Trigonal Sn3Pb9Si4 from first principles

Sn3Pb9Si4 was modelled from Sn3Ge9Si4 (P3m1; itself made from Ge by substitution) by replacing Ge by Pb.

The geometry is from PBEsol (VASP, 520 eV cutoff) under symmetry constraints.

Computing times, on virtual CPUs of a shared server
Method | k-points | One run
PBEsol (VASP) | 8×8×1 | 2.8 min on 16 CPUs
One run is the wall time to compute the 16-atom cell from scratch, at fixed geometry with those k-points, plus any analysis of its bands, orbitals and charges, which differs between methods.

A machine-learned potential finds that this structure, once disturbed, distorts and gains at least 101 meV per atom. The density of states is a broadened average over interpolated bands, and can be 20% or more from the value at the Fermi level itself.

data_Sn3Pb9Si4
_symmetry_space_group_name_H-M 'P3m1'
_symmetry_Int_Tables_number 156
_cell_length_a 4.5
_cell_length_b 4.5
_cell_length_c 30.772
_cell_angle_alpha 90
_cell_angle_beta 90
_cell_angle_gamma 120
loop_
_atom_site_label
_atom_site_fract_x
_atom_site_fract_y
_atom_site_fract_z
Si1 0 0 0.2093
Si2 0 0 0.4591
Si3 0 0 0.69
Si4 0.3333 0.6667 0.6772
Pb1 0 0 0.2951
Pb2 0.3333 0.6667 0.1822
Pb3 0.6667 0.3333 0.3392
Pb4 0.3333 0.6667 0.0839
Pb5 0 0 0.9527
Pb6 0 0 0.5455
Pb7 0.6667 0.3333 0.8123
Pb8 0.6667 0.3333 0.909
Pb9 0.3333 0.6667 0.5894
Sn1 0 0 0.0459
Sn2 0.6667 0.3333 0.435
Sn3 0 0 0.7742

Method | Formation energy (eV/atom) | Volume per atom (Å³) | Density of states within 0.4 eV of E_F (states/eV per atom)
PBEsol | 0.382 | 33.72 | 0.33

It has no band gap in PBEsol. The machine-learned potential PET-OMat-S has no result, as its cell changes shape by over a third as it relaxes.

In PBEsol it is unstable against its elements.